Computed properties of ZrTiSnSe6 (P3m1)

The starting structure is that of SnSe2 (P-3m1), with 1/3 of the Sn replaced by Ti and 1/3 of the Sn replaced by Zr in one ordered arrangement.

Method
Structure relaxed by rev-vdW-DF2 in the program VASP. Also run on that structure: MGGAC (VASP). Relaxed separately: r2SCAN+rVV10 (VASP).

Computing times, on virtual CPUs of a shared Intel Xeon server
Method | k-points | One run
rev-vdW-DF2 (VASP) | 9×9×2 | not given
r2SCAN+rVV10 (VASP) | 9×9×2 | not given
MGGAC (VASP) | 9×9×2 | not given
HSE12 (VASP) | 5×5×1 | not given
HSE06 (VASP) | 8×8×2 | not given
PBEsol+DMFT (w2dynamics) | 10×10×2 | 8.1 min on 8 CPUs
One run is the wall time to compute the 9-atom cell from scratch, at fixed geometry with those k-points, plus any analysis of its bands, orbitals and charges, which differs between methods. HSE06 (VASP) takes its exact exchange from every second k-point along each axis. DMFT's k-points and times are for primitive cells, which can have fewer atoms, and one run covers its bands and all the iterations of its loop.

MGGAC is a meta-GGA whose exchange comes from a model hole and depends on the kinetic energy density alone. The density of states is a broadened average over interpolated bands, and can be 20% or more from the value at the Fermi level itself.

Structure
Trigonal, P3m1 (No. 156), with a = 3.729 Å, c = 18.217 Å
Ti 1a (0, 0, 0.6675)
Se 1c (2/3, 1/3, 0.2467), 1b (1/3, 2/3, 0.0842), 1c (2/3, 1/3, 0.5873), 1b (1/3, 2/3, 0.4271), 1c (2/3, 1/3, 0.9071), 1b (1/3, 2/3, 0.7477)
Zr 1a (0, 0, 0.9956)
Sn 1a (0, 0, 0.3368)

Properties
Band gap (eV): rev-vdW-DF2 gives 0.00, r2SCAN+rVV10 gives 0.30, MGGAC gives 0.45
Formation energy (eV/atom): rev-vdW-DF2 gives −0.926, r2SCAN+rVV10 gives −1.086
Volume per atom (Å³): rev-vdW-DF2 gives 24.38, r2SCAN+rVV10 gives 24.81
Density of states at E_F (states/eV per atom): rev-vdW-DF2 gives 0.17

It has no band gap in rev-vdW-DF2, and the states at the Fermi level are mainly Ti d and Se p. Dynamical mean-field theory (PBEsol+DMFT in w2dynamics; U = 3.7 eV and J = 0.57 eV on Ti d; a static U of 3 eV on Se p) describes the paramagnet at 600 K. Such results depend on U and J, and some true Mott insulators stay metals. The paramagnet is a semimetal, or has a gap too narrow to survive at this temperature. It has no large unscreened d moment.